YTlO3 (R32)

This crystal was modelled from YInO3 (R32; itself made from In2O3 by substitution) by replacing In by Tl.

We optimised the atoms and lattice with plane-wave PBEsol, keeping the symmetry. We then ran the hybrid HSE06 on the result. For comparison we relaxed it with the machine-learned potential MACE-MPA-0.

Computing times, on virtual CPUs of a shared Intel Xeon (Granite Rapids) server
Method | k-points | One run
PBEsol | 7×7×7 | 84 s on 1 CPU
r2SCAN+D3(BJ) | 7×7×7 | 44 s on 1 CPU
HSE06 | 4×4×4 | 1.9 min on 2 CPUs
MACE-MPA-0 | n/a | under 1 s on 1 CPU
One run is the wall time to compute the 10-atom cell from scratch, at fixed geometry with those k-points, plus any analysis of its bands, orbitals and charges, which differs between methods.

Spin-orbit coupling is left out of the properties listed below, though the crystal holds Tl.

The crystal is trigonal (R32). Its primitive cell in JSON:
{"lattice_angstrom": [[2.8601, 1.6513, 5.1012], [-2.8601, 1.6513, 5.1012], [0.0, -3.3026, 5.1012]], "species": ["O", "O", "O", "O", "O", "O", "Y", "Y", "Tl", "Tl"], "fractional": [[0.7988, 0.5, 0.2012], [0.5, 0.2012, 0.7988], [0.2012, 0.7988, 0.5], [0.7111, 0.0, 0.2889], [0.2889, 0.7111, 0.0], [0.0, 0.2889, 0.7111], [0.1085, 0.1085, 0.1085], [0.8915, 0.8915, 0.8915], [0.3925, 0.3925, 0.3925], [0.6075, 0.6075, 0.6075]]}

Y has 6 O at 2.20 to 2.34 Å; Tl has 6 O at 2.24 to 2.37 Å.

Property | PBEsol | HSE06 | MACE-MPA-0
Band gap (eV) | 1.12 | 2.38 | n/a
Formation energy (eV/atom) | −2.126 | n/a | −2.210
Volume per atom (Å³) | 14.46 | n/a | 15.02
Bulk modulus (GPa) | 137 | n/a | 128

In PBEsol the gap is indirect; the valence edge is mainly O p.

At 0 K, PBEsol finds no imaginary vibration at the zone centre.